Relaxed structures: Pt2Ge

In Pt2Ge, every Pt atom was replaced by Ni or Pd. Each began in the structure of Pt2Ge, and the atoms and the lattice relaxed within its symmetry.

Pt2Ge (P63/mmc), unstable to distortion according to a learned potential, relaxed in PBEsol (VASP):
{"group": "P6_3/mmc", "cell": {"a": 4.206, "c": 5.985}, "sites": [["Ge", "2c", "1/3", "2/3", 0.25], ["Pt", "2a", 0, 0, 0], ["Pt", "2d", "1/3", "2/3", 0.75]]}

Ni2Ge (P63/mmc), held on the lattice of Pt2Ge, spin-polarized, relaxed in PBEsol (VASP):
{"group": "P6_3/mmc", "cell": {"a": 4.206, "c": 5.985}, "sites": [["Ge", "2c", "1/3", "2/3", 0.25], ["Ni", "2a", 0, 0, 0], ["Ni", "2d", "1/3", "2/3", 0.75]]}
